Relaxed structures: Ga4Te2SeS

Sheets with different numbers of (001) layers were taken from layered Ga4Te2SeS, stacked as in the bulk. Indices refer to the conventional cell of the ordered crystal (Pm). Each sheet stands free in vacuum, and its atoms and in-plane lattice relaxed.

Ga4Te2SeS (Pm), relaxed in PBE+D3(BJ) (VASP):
{"group": "Pm", "cell": {"a": 6.692, "b": 3.902, "c": 8.49, "beta": 107.29}, "sites": [["Ga", "1a", 0.0107, 0, 0.0128], ["Ga", "1a", 0.1217, 0, 0.3146], ["Ga", "1b", 0.4845, 0.5, 0.0174], ["Ga", "1b", 0.605, 0.5, 0.318], ["S", "1b", 0.1189, 0.5, 0.8918], ["Se", "1b", 0.3298, 0.5, 0.4579], ["Te", "1a", 0.6007, 0, 0.8512], ["Te", "1a", 0.8441, 0, 0.4824]]}

A sheet of Ga4Te2SeS (Pm), 1 layer, relaxed in PBE+D3(BJ) (VASP):
8
Lattice="3.8935 0 0 0 6.6922 0 0 0 18.1174" pbc="T T F"
Te 0 0.247 6.495
Se 1.947 3.595 6.685
Ga 0 2.54 7.839
Ga 1.947 5.773 7.853
Ga 0 2.557 10.291
Ga 1.947 5.73 10.292
S 1.947 3.587 11.278
Te 0 0.239 11.642

A sheet of Ga4Te2SeS (Pm), 2 layers, relaxed in PBE+D3(BJ) (VASP):
16
Lattice="3.8973 0 0 0 6.6918 0 0 0 26.2249" pbc="T T F"
Te 0 0.241 6.49
Se 1.949 3.582 6.669
Ga 0 2.537 7.83
Ga 1.949 5.759 7.839
Ga 0 2.552 10.282
Ga 1.949 5.716 10.275
S 1.949 3.579 11.272
Te 0 0.227 11.616
Te 0 2.796 14.611
Se 1.949 6.114 14.819
Ga 1.949 1.618 15.956
Ga 0 5.073 15.977
Ga 1.949 1.573 18.396
Ga 0 5.094 18.424
S 1.949 6.128 19.4
Te 0 2.767 19.753
